Computed properties of MgAs4O8 (P-1)

This crystal was modelled from MgBi4O8 (P-1) by replacing Bi by As.

How was it computed?
r2SCAN: meta-GGA DFT (our DFT code), gave the structure
HSE06: hybrid DFT (our DFT code), relaxed for itself

Computing times, on virtual CPUs of a shared AMD EPYC server
Method | k-points | One run
r2SCAN (our DFT code) | 5×5×5 | 1.8 min on 1 CPU
r2SCAN+D3(BJ)-ATM (our DFT code) | 5×5×5 | 54 s on 1 CPU
OFR2 (VASP) | 5×5×5 | not given
HSE06 (our DFT code) | 3×3×3 | 62 s on 1 CPU
SCAN0 (VASP) | 3×3×3 | not given
One run is the wall time to compute the 13-atom cell from scratch, at fixed geometry with those k-points, plus any analysis of its bands, orbitals and charges, which differs between methods. Semilocal runs correct the energies, forces and stresses of HSE06 (our DFT code) for a coarse k-mesh, and a single run's time leaves them out.

An atom moved by 0.9 Å as the cell relaxed, so its bonds may not be those that it was built with. The cell's proportions changed by 50% as it relaxed. A machine-learned potential finds that this structure, once disturbed, distorts and gains at least 80 meV per atom. The HSE06 k-mesh is coarse, which can put its gap about 0.05 eV off.

Where are the atoms?
The crystal is triclinic (P-1). Its primitive cell in POSCAR format:
MgAs4O8
1.0
7.002 0.9018 -0.7694
-0.9075 5.8589 -0.1819
-3.773 -3.5706 5.0674
O Mg As
8 1 4
Direct
0.8796 0.6243 0.7105
0.1204 0.3757 0.2895
0.0853 0.8961 0.2293
0.9147 0.1039 0.7707
0.4042 0.5935 0.2133
0.5958 0.4065 0.7867
0.3726 0.1101 0.1938
0.6274 0.8899 0.8062
0 0.5 0
0 0 0
0.5 0 0.5
0.3949 0.5871 0.7034
0.6051 0.4129 0.2966

What is known of its stability?
At 0 K, r2SCAN finds it unstable, with imaginary vibration at the zone centre (down to 200i cm⁻¹).

What does the calculation predict?
Property | Method and value
Band gap (eV) | r2SCAN gives 1.75, HSE06 gives 2.68
Formation energy (eV/atom) | r2SCAN gives −1.340, HSE06 gives −1.254
Volume per atom (Å³) | r2SCAN gives 14.51, HSE06 gives 16.15

In r2SCAN the gap is indirect; the valence edge is mainly O p and As s; the conduction edge is mainly As p, O p and As s. In VASP, PBEsol gives a band gap of 1.20 eV (while in our DFT code it gives 1.32 eV). SCAN0 typically makes a semiconductor's gap 0.7 eV too wide. The hybrid SCAN0 in the program VASP disagrees on the band gap, giving 3.47 eV.